Al2GaNP2 (P3m1)

Al2GaNP2 was modelled from In2GaNP2 (P3m1; itself made from InP by substitution) by replacing In by Al.

Method
PBE: plane-wave DFT (VASP), gave the structure
MACE-MPA-0: machine-learned potential, relaxed for itself

Computing times, on virtual CPUs of a shared server
Method | k-points | One run
PBE (VASP) | 11×11×4 | 93 s on 1 CPU
SCAN (VASP) | 11×11×4 | 5.9 min on 1 CPU
MACE-MPA-0 | n/a | under 1 s on 1 CPU
One run is the wall time to compute the 6-atom cell from scratch, at fixed geometry with those k-points, plus any analysis of its bands, orbitals and charges, which differs between methods.

The formation energy's elemental references include orthorhombic P.

Properties
Property | Method and value
Formation energy (eV/atom) | PBE gives −0.423, MACE-MPA-0 gives −0.460
Volume per atom (Å³) | PBE gives 17.65, MACE-MPA-0 gives 17.66
Bulk modulus (GPa) | MACE-MPA-0 gives 91

It has no band gap in PBE.

Stability
At 0 K, MACE-MPA-0 finds no imaginary vibration in a supercell of 24 atoms.

Structure
The crystal is trigonal, P3m1 (No. 156), with a = 3.683 Å, c = 9.014 Å. Its sites are N 1c (2/3, 1/3, 0.424); P 1a (0, 0, 0.737), 1b (1/3, 2/3, 0.098); Ga 1b (1/3, 2/3, 0.360); Al 1a (0, 0, 0.998), 1c (2/3, 1/3, 0.633). Ga has 3 N at 2.20 and 1 P at 2.36 Å.